Al2In4SbPAs4 (Cm)

Al2In4SbPAs4 was modelled from AlB2PAs2 (Imm2; itself made from BAs by substitution) by replacing 50% of the P by Sb in an ordered pattern, then replacing B by In.

We optimised the atoms and lattice with plane-wave HSE06 in our DFT code, keeping the symmetry. We then ran the hybrid DD-RSH-CAM+SOC (our DFT code) on the result. For comparison we relaxed it with r2SCAN (our DFT code).

Computing times, on virtual CPUs of a shared AMD EPYC server
Method | k-points | One run
HSE06 (our DFT code) | 5×5×4 | 86 s on 6 CPUs
r2SCAN (our DFT code) | 5×5×4 | 2.5 min on 1 CPU
r2SCAN+rVV10 (our DFT code) | 5×5×4 | 82 s on 1 CPU
DD-RSH-CAM+SOC (our DFT code) | 3×3×2 | 5.6 min on 6 CPUs
One run is the wall time to compute the 12-atom cell from scratch, at fixed geometry with those k-points, plus any analysis of its bands, orbitals and charges, which differs between methods. One run of DD-RSH-CAM+SOC (our DFT code) leaves out the run for its permittivity.

The formation energy's elemental references include orthorhombic P. DD-RSH-CAM is a range-separated dielectric-dependent hybrid on PBE, with full exact exchange at short range and a share 1/ε∞ at long range. Its range is here the published mean, and isn't fitted. By the cell's electronic permittivity in r2SCAN, 1/ε∞ is 9.2%.

data_Al2In4SbPAs4
_symmetry_space_group_name_H-M 'Cm'
_symmetry_Int_Tables_number 8
_cell_length_a 7.353
_cell_length_b 12.71
_cell_length_c 7.351
_cell_angle_alpha 90
_cell_angle_beta 109.45
_cell_angle_gamma 90
loop_
_atom_site_label
_atom_site_fract_x
_atom_site_fract_y
_atom_site_fract_z
In1 0.1235 0.3397 0.376
In2 0.1297 0.1728 0.8718
Al1 0.6043 0 0.8591
Al2 0.1395 0 0.3954
Sb1 0.9866 0 0.0124
P1 0.4879 0 0.5115
As1 0.0054 0.343 0.9943
As2 0.0071 0.1617 0.4936

At 0 K, PBEsol in our DFT code finds no imaginary vibration at the zone centre.

Property | HSE06 | r2SCAN | DD-RSH-CAM+SOC
Band gap (eV) | 0.97 | 0.69 | 0.86
Formation energy (eV/atom) | −0.399 | −0.421 | n/a
Volume per atom (Å³) | 26.99 | 27.02 | n/a
Harmonic-mean electron mass (m_e) | 0.071 | 0.064 | n/a

In HSE06 the gap is direct. PBEsol+D3(BJ) in the program GPAW disagrees on the band gap, giving 0.20 eV. PBEsol in our DFT code disagrees on the band gap, giving 0.22 eV.